Relaxed structures: TaC

In TaC, one C atom in 16 was replaced by B, N or O. All runs used one cell of 32 atoms, in which the atoms and the lattice relaxed.

B substituting for C in TaC (Fm-3m), 1 in 16, relaxed in PBEsol:
{"group": "Im-3m", "cell": {"a": 8.895}, "sites": [["B", "2a", 0, 0, 0], ["C", "6b", 0, 0, 0.5], ["C", "24h", 0, 0.2503, 0.2503], ["Ta", "8c", 0.25, 0.25, 0.25], ["Ta", "12d", 0, 0.25, 0.5], ["Ta", "12e", 0, 0, 0.2511]]}

O substituting for C in TaC (Fm-3m), 1 in 16, relaxed in PBEsol:
{"group": "Im-3m", "cell": {"a": 8.891}, "sites": [["C", "6b", 0, 0, 0.5], ["C", "24h", 0, 0.2482, 0.2482], ["O", "2a", 0, 0, 0], ["Ta", "8c", 0.25, 0.25, 0.25], ["Ta", "12d", 0, 0.25, 0.5], ["Ta", "12e", 0, 0, 0.2659]]}
